Relaxed structures: Fe5Co4Pt

In Fe5Co4Pt, every Pt atom was replaced by Mn, Ni or Pd. Each began in the structure of Fe5Co4Pt, and the atoms and the lattice relaxed within its symmetry.

Fe5Co4Ni (P4/mmm), spin-polarized, relaxed in PBEsol (VASP):
{"group": "P4/mmm", "cell": {"a": 2.809, "c": 13.915}, "sites": [["Co", "2h", 0.5, 0.5, 0.199], ["Co", "2h", 0.5, 0.5, 0.3998], ["Fe", "1b", 0, 0, 0.5], ["Fe", "2g", 0, 0, 0.1006], ["Fe", "2g", 0, 0, 0.2994], ["Ni", "1c", 0.5, 0.5, 0]]}

Fe5Co4Ni (P4/mmm), held on the lattice of Fe5Co4Pt, spin-polarized, relaxed in PBEsol (VASP):
{"group": "P4/mmm", "cell": {"a": 2.753, "c": 15.112}, "sites": [["Co", "2h", 0.5, 0.5, 0.2069], ["Co", "2h", 0.5, 0.5, 0.4017], ["Fe", "1b", 0, 0, 0.5], ["Fe", "2g", 0, 0, 0.1061], ["Fe", "2g", 0, 0, 0.3035], ["Ni", "1c", 0.5, 0.5, 0]]}
